Relaxed structures: YPtBi

Films of YPtBi with (110) faces were cut to different thicknesses. Each has the bulk's composition, and bare surfaces. The in-plane lattice was held at the bulk's, and all atoms relaxed.

The (110) surface of YPtBi (F-43m), 4.8 Å film, relaxed in r2SCAN (VASP):
6
Lattice="6.706 0 0 0 4.7418 0 0 0 15.3848" pbc="T T F"
Bi 3.352 2.371 6.301
Pt 1.643 0 6.724
Y 0.035 2.371 6.693
Y 3.388 0 8.692
Pt 4.996 2.371 8.661
Bi 6.705 0 9.084

The (110) surface of YPtBi (F-43m), 4.8 Å film, relaxed in PBE (GPAW):
6
Lattice="6.7355 0 0 0 4.7627 0 0 0 15.3848" pbc="T T F"
Bi 3.37 2.381 6.29
Pt 1.649 0 6.708
Y 0.033 2.381 6.695
Y 3.4 0 8.69
Pt 5.016 2.381 8.676
Bi 0.003 0 9.095

The (110) surface of YPtBi (F-43m), 7.2 Å film, relaxed in r2SCAN (VASP):
9
Lattice="6.706 0 0 0 4.7418 0 0 0 17.7696" pbc="T T F"
Bi 3.396 2.371 6.298
Y 0.047 2.371 6.591
Pt 1.653 0 6.724
Y 3.309 0 8.885
Bi 6.591 0 8.885
Pt 5.056 2.371 8.885
Pt 1.653 0 11.045
Y 0.047 2.371 11.179
Bi 3.396 2.371 11.471

The (110) surface of YPtBi (F-43m), 7.2 Å film, relaxed in PBE (GPAW):
9
Lattice="6.7355 0 0 0 4.7627 0 0 0 17.7696" pbc="T T F"
Bi 3.411 2.381 6.281
Y 0.05 2.381 6.588
Pt 1.667 0 6.697
Y 3.314 0 8.885
Bi 6.623 0 8.885
Pt 5.065 2.381 8.885
Pt 1.667 0 11.073
Y 0.05 2.381 11.181
Bi 3.411 2.381 11.488

The (110) surface of YPtBi (F-43m), 9.5 Å film, relaxed in r2SCAN (VASP):
12
Lattice="6.706 0 0 0 4.7418 0 0 0 20.1543" pbc="T T F"
Bi 3.404 2.371 6.317
Y 0.042 2.371 6.623
Pt 1.662 0 6.728
Y 3.328 0 8.847
Bi 6.648 0 8.929
Pt 5.034 2.371 8.876
Bi 3.295 2.371 11.225
Pt 1.681 0 11.278
Y 6.681 2.371 11.307
Pt 5.015 2.371 13.426
Y 3.395 0 13.532
Bi 0.051 0 13.838

The (110) surface of YPtBi (F-43m), 9.5 Å film, relaxed in PBE (GPAW):
12
Lattice="6.7355 0 0 0 4.7627 0 0 0 20.1543" pbc="T T F"
Bi 3.42 2.381 6.296
Y 0.046 2.381 6.614
Pt 1.676 0 6.699
Y 3.337 0 8.84
Bi 6.679 0 8.924
Pt 5.049 2.381 8.862
Bi 3.311 2.381 11.231
Pt 1.682 0 11.293
Y 6.705 2.381 11.314
Y 3.413 0 13.54
Pt 5.043 2.381 13.455
Bi 0.052 0 13.859

The (110) surface of YPtBi (F-43m), 11.9 Å film, relaxed in r2SCAN (VASP):
15
Lattice="6.706 0 0 0 4.7418 0 0 0 22.5391" pbc="T T F"
Bi 3.417 2.371 6.316
Y 0.058 2.371 6.626
Pt 1.673 0 6.739
Y 3.32 0 8.87
Bi 6.637 0 8.924
Pt 5.039 2.371 8.883
Pt 1.643 0 11.27
Bi 3.344 2.371 11.27
Y 6.697 2.371 11.27
Bi 6.637 0 13.615
Y 3.32 0 13.669
Pt 5.039 2.371 13.656
Pt 1.673 0 15.8
Y 0.058 2.371 15.913
Bi 3.417 2.371 16.223

The (110) surface of YPtBi (F-43m), 11.9 Å film, relaxed in PBE (GPAW):
15
Lattice="6.7355 0 0 0 4.7627 0 0 0 22.5391" pbc="T T F"
Bi 3.437 2.381 6.283
Y 0.063 2.381 6.608
Pt 1.687 0 6.702
Y 3.33 0 8.856
Bi 6.667 0 8.911
Pt 5.053 2.381 8.861
Pt 1.647 0 11.27
Bi 3.357 2.381 11.27
Y 6.721 2.381 11.27
Bi 6.667 0 13.629
Y 3.33 0 13.683
Pt 5.053 2.381 13.678
Pt 1.687 0 15.837
Y 0.063 2.381 15.931
Bi 3.437 2.381 16.256
